Relaxed structures: Cd2AsI

In Cd2AsI, every As atom was replaced by P or Sb. Each began in the structure of Cd2AsI, and the atoms and the lattice relaxed within its symmetry.

Cd2PI (R-3m), unstable to distortion according to a learned potential, relaxed in PBE (VASP):
{"group": "R-3m", "cell": {"a": 4.139, "c": 21.278}, "sites": [["Cd", "6c", 0, 0, 0.2727], ["I", "3b", 0, 0, 0.5], ["P", "3a", 0, 0, 0]]}

Cd2SbI (R-3m), held on the lattice of Cd2AsI, relaxed in PBE (VASP):
{"group": "R-3m", "cell": {"a": 4.233, "c": 21.533}, "sites": [["Cd", "6c", 0, 0, 0.2615], ["I", "3b", 0, 0, 0.5], ["Sb", "3a", 0, 0, 0]]}
